Relaxed structures: AlN

The crystal structure of AlN was changed from wurtzite to NiAs type, rocksalt or R3m. The composition was held, and the atoms and the lattice relaxed within each structure's symmetry.

AlN (P63mc), relaxed in N12 (VASP):
{"group": "P6_3mc", "cell": {"a": 3.077, "c": 4.922}, "sites": [["Al", "2b", "1/3", "2/3", 0.0014], ["N", "2b", "1/3", "2/3", 0.3836]]}

AlN (P63/mmc), relaxed in r2SCAN (our DFT code):
{"group": "P6_3/mmc", "cell": {"a": 2.833, "c": 4.841}, "sites": [["Al", "2a", 0, 0, 0], ["N", "2c", "1/3", "2/3", 0.25]]}

AlN (P63/mmc), relaxed in N12 (VASP):
{"group": "P6_3/mmc", "cell": {"a": 2.806, "c": 4.806}, "sites": [["Al", "2a", 0, 0, 0], ["N", "2c", "1/3", "2/3", 0.25]]}

AlN (Fm-3m), relaxed in N12 (VASP):
{"group": "Fm-3m", "cell": {"a": 4.004}, "sites": [["Al", "4a", 0, 0, 0], ["N", "4b", 0, 0, 0.5]]}

AlN (R3m), relaxed in N12 (VASP):
{"group": "R3m", "cell": {"a": 3.064, "c": 37.268}, "sites": [["Al", "3a", 0, 0, 0.2669], ["Al", "3a", 0, 0, 0.4671], ["Al", "3a", 0, 0, 0.7335], ["Al", "3a", 0, 0, 0.8667], ["Al", "3a", 0, 0, 0.9999], ["N", "3a", 0, 0, 0.0504], ["N", "3a", 0, 0, 0.3171], ["N", "3a", 0, 0, 0.5172], ["N", "3a", 0, 0, 0.784], ["N", "3a", 0, 0, 0.9172]]}

AlN (R3m), relaxed in LDA (SIESTA):
{"group": "R3m", "cell": {"a": 3.076, "c": 37.445}, "sites": [["Al", "3a", 0, 0, 0.267], ["Al", "3a", 0, 0, 0.4671], ["Al", "3a", 0, 0, 0.7335], ["Al", "3a", 0, 0, 0.8668], ["Al", "3a", 0, 0, 0], ["N", "3a", 0, 0, 0.0504], ["N", "3a", 0, 0, 0.3171], ["N", "3a", 0, 0, 0.5172], ["N", "3a", 0, 0, 0.7839], ["N", "3a", 0, 0, 0.9172]]}
